Relaxed structures: MgInAl2Si2

In MgInAl2Si2, one Si atom in 8 (next to 4 Al, 2 In and 3 Mg) was replaced by Ge, Sn or Sb. All runs used one cell of 24 atoms, in which the atoms and the lattice relaxed.

MgInAl2Si2 (Pmn21), relaxed in LDA (VASP):
{"group": "Pmn2_1", "cell": {"a": 3.972, "b": 7.297, "c": 7.561}, "sites": [["Al", "2a", 0, 0.3937, 0.4283], ["Al", "2a", 0, 0.8835, 0.0733], ["In", "2a", 0, 0.2606, 0.8432], ["Mg", "2a", 0, 0.7786, 0.6601], ["Si", "2a", 0, 0.0449, 0.3763], ["Si", "2a", 0, 0.5244, 0.1187]]}

Ge substituting for Si (next to 4 Al, 2 In and 3 Mg) in MgInAl2Si2 (Pmn21), 1 in 8, relaxed in LDA (VASP):
24
Lattice="7.9625 0 0 3.9812 -7.3213 -0.0032 -3.9812 -0.0032 -7.5653" pbc="T T T"
Al 0 -0.851 -7.012
Al 3.981 -0.887 -7.031
Si 0 -3.479 -6.677
Si 3.981 -3.49 -6.668
Mg 2.004 -5.688 -6.362
Mg 5.958 -5.688 -6.362
In 1.972 -1.928 -4.975
In 5.99 -1.928 -4.975
Si 3.981 -6.986 -4.727
Ge 7.962 -6.976 -4.723
Al 3.981 -4.44 -4.328
Al 7.962 -4.385 -4.322
Al 2.022 -6.463 -3.215
Al 5.94 -6.463 -3.215
Si 1.998 -3.849 -2.878
Si 5.965 -3.849 -2.878
Mg 0 -1.622 -2.575
Mg 3.981 -1.643 -2.569
In 3.981 -5.425 -1.173
In 7.962 -5.409 -1.196
Si 1.993 -0.338 -0.935
Si 5.97 -0.338 -0.935
Al 1.987 -2.885 -0.545
Al 5.975 -2.885 -0.545

Sn substituting for Si (next to 4 Al, 2 In and 3 Mg) in MgInAl2Si2 (Pmn21), 1 in 8, relaxed in LDA (VASP):
24
Lattice="8.0537 0 0 4.0268 -7.3604 -0.0124 -4.0268 -0.0123 -7.6239" pbc="T T T"
Al 4.027 -0.976 -7.185
Al 0 -0.846 -7.072
Si 0 -3.467 -6.753
Si 4.027 -3.537 -6.731
Mg 2.09 -5.692 -6.443
Mg 5.964 -5.692 -6.443
In 1.966 -1.962 -5.028
In 6.088 -1.962 -5.028
Si 4.027 -7.027 -4.783
Sn 8.054 -7.043 -4.754
Al 4.027 -4.462 -4.369
Al 8.054 -4.283 -4.367
Al 2.163 -6.478 -3.18
Al 5.891 -6.478 -3.18
Si 2.03 -3.878 -2.904
Si 6.024 -3.878 -2.904
Mg 0 -1.627 -2.61
Mg 4.027 -1.753 -2.525
In 8.054 -5.421 -1.271
In 4.027 -5.462 -1.109
Si 2.026 -0.357 -0.938
Si 6.028 -0.357 -0.938
Al 2.001 -2.917 -0.559
Al 6.052 -2.917 -0.559

Sb substituting for Si (next to 4 Al, 2 In and 3 Mg) in MgInAl2Si2 (Pmn21), 1 in 8, relaxed in LDA (VASP):
24
Lattice="8.0314 0 0 4.0157 -7.4392 0.0006 -4.0157 0.0003 -7.6201" pbc="T T T"
Al 4.016 -0.97 -7.178
Al 0 -0.817 -7.062
Si 4.016 -3.503 -6.709
Si 0 -3.414 -6.748
Mg 2.125 -5.702 -6.465
Mg 5.906 -5.702 -6.465
In 1.973 -1.983 -5
In 6.058 -1.983 -5
Si 4.016 -7.059 -4.792
Sb 8.031 -6.99 -4.746
Al 4.016 -4.487 -4.375
Al 0 -4.223 -4.379
Al 2.209 -6.578 -3.119
Al 5.822 -6.578 -3.119
Si 2.022 -4.007 -2.88
Si 6.009 -4.007 -2.88
Mg 0 -1.661 -2.612
Mg 4.016 -1.823 -2.548
In 8.031 -5.492 -1.267
In 4.016 -5.517 -1.04
Si 2.026 -0.411 -0.943
Si 6.006 -0.411 -0.943
Al 1.988 -2.974 -0.582
Al 6.044 -2.974 -0.582
